Relaxed structures: CrPd3

One point defect at a time was put into CrPd3: Cr-on-Pd antisite; O interstitial; H interstitial. The perfect cell has 32 atoms. Its lattice was held, and the atoms relaxed.

A neutral Cr-on-Pd antisite in CrPd3 (Pm-3m), 32-atom cell, spin-polarized, relaxed in r2SCAN:
{"group": "Cmmm", "cell": {"a": 11.015, "b": 11.015, "c": 7.789}, "sites": [["Cr", "2a", 0, 0, 0], ["Cr", "4g", 0.2478, 0.5, 0], ["Cr", "4h", 0.2487, 0, 0.5], ["Cr", "4i", 0, 0.2576, 0], ["Cr", "4j", 0, 0.2487, 0.5], ["Pd", "2b", 0, 0.5, 0], ["Pd", "2c", 0, 0.5, 0.5], ["Pd", "2d", 0, 0, 0.5], ["Pd", "4e", 0.25, 0.25, 0], ["Pd", "4f", 0.25, 0.25, 0.5], ["Pd", "16r", 0.1236, 0.1246, 0.243], ["Pd", "16r", 0.1256, 0.3751, 0.2512]]}

A neutral Cr-on-Pd antisite in CrPd3 (Pm-3m), 32-atom cell, spin-polarized, relaxed in PBEsol:
{"group": "Cmmm", "cell": {"a": 10.875, "b": 10.875, "c": 7.69}, "sites": [["Cr", "2a", 0, 0, 0], ["Cr", "4g", 0.2487, 0, 0], ["Cr", "4h", 0.2495, 0, 0.5], ["Cr", "4i", 0, 0.2559, 0], ["Cr", "4j", 0, 0.2493, 0.5], ["Pd", "2b", 0, 0.5, 0], ["Pd", "2c", 0, 0.5, 0.5], ["Pd", "2d", 0, 0, 0.5], ["Pd", "4e", 0.25, 0.25, 0], ["Pd", "4f", 0.25, 0.25, 0.5], ["Pd", "16r", 0.1233, 0.1246, 0.2429], ["Pd", "16r", 0.1256, 0.3752, 0.2505]]}

A neutral O interstitial in CrPd3 (Pm-3m), 32-atom cell, spin-polarized, relaxed in r2SCAN:
{"group": "P4/mmm", "cell": {"a": 7.789, "c": 7.789}, "sites": [["Cr", "2g", 0, 0, 0.2532], ["Cr", "2h", 0.5, 0.5, 0.248], ["Cr", "4i", 0, 0.5, 0.2571], ["O", "1c", 0.5, 0.5, 0], ["Pd", "4l", 0, 0.2408, 0], ["Pd", "4m", 0, 0.25, 0.5], ["Pd", "4n", 0.2207, 0.5, 0], ["Pd", "4o", 0.2506, 0.5, 0.5], ["Pd", "8r", 0.25, 0.25, 0.2516]]}

A neutral O interstitial in CrPd3 (Pm-3m), 32-atom cell, spin-polarized, relaxed in PBEsol:
{"group": "P4mm", "cell": {"a": 7.69, "c": 7.69}, "sites": [["Cr", "1a", 0, 0, 0.5022], ["Cr", "1a", 0, 0, 0.9978], ["Cr", "1b", 0.5, 0.5, 0.0011], ["Cr", "1b", 0.5, 0.5, 0.4987], ["Cr", "2c", 0, 0.5, 0.506], ["Cr", "2c", 0, 0.5, 0.994], ["O", "1b", 0.5, 0.5, 0.2498], ["Pd", "4d", 0.2496, 0.2496, 0.5013], ["Pd", "4d", 0.2496, 0.2496, 0.9987], ["Pd", "4e", 0, 0.2412, 0.25], ["Pd", "4e", 0, 0.2505, 0.75], ["Pd", "4f", 0.2217, 0.5, 0.25], ["Pd", "4f", 0.2508, 0.5, 0.75]]}

A neutral H interstitial in CrPd3 (Pm-3m), 32-atom cell, spin-polarized, relaxed in r2SCAN:
{"group": "P4/mmm", "cell": {"a": 7.789, "c": 7.789}, "sites": [["Cr", "2g", 0, 0, 0.2491], ["Cr", "2h", 0.5, 0.5, 0.2602], ["Cr", "4i", 0, 0.5, 0.2502], ["H", "1c", 0.5, 0.5, 0], ["Pd", "4l", 0, 0.2509, 0], ["Pd", "4m", 0, 0.2498, 0.5], ["Pd", "4n", 0.2496, 0.5, 0], ["Pd", "4o", 0.2487, 0.5, 0.5], ["Pd", "8r", 0.2487, 0.2487, 0.2507]]}

A neutral H interstitial in CrPd3 (Pm-3m), 32-atom cell, spin-polarized, relaxed in PBEsol:
{"group": "P4/mmm", "cell": {"a": 7.69, "c": 7.69}, "sites": [["Cr", "2g", 0, 0, 0.2496], ["Cr", "2h", 0.5, 0.5, 0.2602], ["Cr", "4i", 0, 0.5, 0.2503], ["H", "1c", 0.5, 0.5, 0], ["Pd", "4l", 0, 0.2502, 0], ["Pd", "4m", 0, 0.2499, 0.5], ["Pd", "4n", 0.2482, 0.5, 0], ["Pd", "4o", 0.249, 0.5, 0.5], ["Pd", "8r", 0.2489, 0.2489, 0.2506]]}
